Relaxed structures: ScInN2

One point defect at a time was put into ScInN2: Sc vacancy (site 2 of 2); In vacancy (site 1 of 2); Sc-on-In antisite (site 2 of 2). The perfect cell has 24 atoms. Its lattice was held, and the atoms relaxed.

A neutral Sc vacancy (site 2 of 2) in ScInN2 (P2/m), 24-atom cell, spin-polarized, relaxed in PBEsol (VASP):
{"group": "C2/m", "cell": {"a": 11.108, "b": 6.482, "c": 9.622, "beta": 124.47}, "sites": [["In", "4e", 0.25, 0.25, 0], ["In", "4i", 0.001, 0, 0.6779], ["In", "4i", 0.0057, 0.5, 0.3401], ["N", "4h", 0, 0.2436, 0.5], ["N", "4i", 0.2386, 0.5, 0.8186], ["N", "4i", 0.2451, 0.5, 0.1705], ["N", "4i", 0.2473, 0, 0.4959], ["N", "8j", 0.0043, 0.2632, 0.1718], ["Sc", "2b", 0, 0.5, 0], ["Sc", "8j", 0.2449, 0.2462, 0.3262]]}

A neutral Sc-on-In antisite (site 2 of 2) in ScInN2 (P2/m), 24-atom cell, relaxed in PBEsol (VASP):
{"group": "C2/m", "cell": {"a": 11.108, "b": 6.482, "c": 9.622, "beta": 124.47}, "sites": [["In", "2a", 0, 0, 0], ["In", "8j", 0.2496, 0.2515, 0.3309], ["N", "4h", 0, 0.2476, 0.5], ["N", "4i", 0.2474, 0.5, 0.8361], ["N", "4i", 0.2488, 0.5, 0.1572], ["N", "4i", 0.249, 0, 0.4984], ["N", "8j", 0.0059, 0.2569, 0.8327], ["Sc", "2b", 0, 0.5, 0], ["Sc", "4e", 0.25, 0.25, 0], ["Sc", "4i", 0.0001, 0.5, 0.3335], ["Sc", "4i", 0.0006, 0, 0.3339]]}
